Orthorhombic Pb3ZrRu2O9 from first principles

Pb3ZrRu2O9 was built from Pb3ZrTi2O9 (Cmmm; itself made from PbTiO3 by substitution) by replacing Ti by Ru.

How was it computed?
r2SCAN: meta-GGA DFT (our DFT code), gave the structure
PBEsol: plane-wave DFT (VASP), relaxed for itself
SevenNet-0: machine-learned potential, relaxed for itself
LDA: plane-wave DFT (our DFT code), at the r2SCAN geometry

Computing times, on virtual CPUs of a shared Intel Xeon (Granite Rapids) server
Method | k-points | One run
r2SCAN (our DFT code) | 6×6×8 | 97 s on 12 CPUs
PBEsol (VASP) | 6×6×8 | not given
LDA (our DFT code) | 6×6×8 | 3.4 min on 2 CPUs
HSE06 (our DFT code) | 4×4×5 | 2 min on 16 CPUs
SevenNet-0 | n/a | under 1 s on 1 CPU
One run is the wall time to compute the 15-atom cell from scratch, at fixed geometry with those k-points, plus any analysis of its bands, orbitals and charges, which differs between methods.

A machine-learned potential finds that this structure, once disturbed, distorts and gains at least 18 meV per atom. The density of states is a broadened average over interpolated bands, and can be 20% or more from the value at the Fermi level itself. The spins were started parallel, and another order may lie lower.

Where are the atoms?
The crystal is orthorhombic, Cmmm (No. 65), with a = 5.682 Å, b = 17.019 Å, c = 4.044 Å. Its sites are O 2b (0, 1/2, 0), 8q (0.240, 0.0862, 1/2), 4i (0, 0.1710, 0), 4f (1/4, 1/4, 1/2); Ru 4j (0, 0.1684, 1/2); Zr 2c (0, 1/2, 1/2); Pb 4i (0, 0.3261, 0), 2a (0, 0, 0).

What is known of its stability?
At 0 K, SevenNet-0 finds it unstable, with imaginary vibration at the zone centre (down to 143i cm⁻¹).

What does the calculation predict?
Property | r2SCAN | PBEsol | SevenNet-0 | LDA
Formation energy (eV/atom) | −1.634 | −1.531 | −1.441 | n/a
Spin moment per atom (μB) | 0.27 | 0.24 | n/a | 0.20
Volume per atom (Å³) | 13.04 | 12.82 | 13.57 | n/a
Density of states within 0.4 eV of E_F (states/eV per atom) | 0.24 | 0.39 | n/a | 0.47

It has no band gap in r2SCAN, and the states at the Fermi level are mainly Ru d and O p.